Hf4MoCN4 (I4mm)

This crystal was derived from Ti4CrCN4 (I4mm; itself made from TiN by substitution) by replacing Ti by Hf, then replacing Cr by Mo.

How was it computed?
We optimised the atoms and lattice with plane-wave r2SCAN in VASP, keeping the symmetry. For comparison we relaxed it with the machine-learned potential MACE-MPA-0 and MS0 (VASP).

Computing times, on virtual CPUs of a shared Intel Xeon server
Method | k-points | One run
r2SCAN (VASP) | 10×10×10 | not given
MS0 (VASP) | 10×10×10 | not given
HSE06 (VASP) | 6×6×6 | not given
MACE-MPA-0 | n/a | under 1 s on 1 CPU
PBEsol+DMFT (w2dynamics) | 12×12×12 | 11 min on 8 CPUs
One run is the wall time to compute the 10-atom cell from scratch, at fixed geometry with those k-points, plus any analysis of its bands, orbitals and charges, which differs between methods. DMFT's k-points and times are for primitive cells, which can have fewer atoms, and one run covers its bands and all the iterations of its loop.

A machine-learned potential finds that this structure, once disturbed, distorts and gains at least 20 meV per atom. The formation energy's elemental references include diamond-cubic C. MS0 is the first meta-GGA “made simple”. The density of states is a broadened average over interpolated bands, and can be 20% or more from the value at the Fermi level itself.

What does the calculation predict?
Method | Formation energy (eV/atom) | Volume per atom (Å³) | Bulk modulus (GPa) | Density of states at E_F (states/eV per atom)
r2SCAN | −1.518 | 11.44 | n/a | 0.39
MACE-MPA-0 | −1.406 | 11.56 | 294 | n/a
MS0 | −1.304 | 11.35 | n/a | 0.38

It has no band gap in r2SCAN, and the states at the Fermi level are mainly Mo d and Hf d. Dynamical mean-field theory (PBEsol+DMFT in w2dynamics; U = 3.7 eV and J = 0.53 eV on Mo d; a static U of 6 eV on N p) describes the paramagnet at 600 K. Such results depend on U and J, and some true Mott insulators stay metals. The paramagnet is a Fermi liquid. It has a mass enhancement of 1.2 and no large unscreened d moment.

What is known of its stability?
At 0 K, MACE-MPA-0 finds it unstable, with imaginary vibration in a supercell of 40 atoms (down to 82i cm⁻¹).

Where are the atoms?
The crystal is tetragonal (I4mm). Its primitive cell in extended XYZ format, in Å:
10
Lattice="0 -3.1762 0 -3.1762 0 0 1.5881 -1.5881 -11.3351" pbc="T T T"
C -1.588 -1.588 -0.019
N 0 -3.176 -2.307
N -1.588 -1.588 -4.502
N 0 -3.176 -6.847
N -1.588 -1.588 -9.007
Hf 0 -3.176 -0.009
Hf -1.588 -1.588 -2.324
Hf -1.588 -1.588 -6.654
Hf 0 -3.176 -9.081
Mo 0 -3.176 -4.59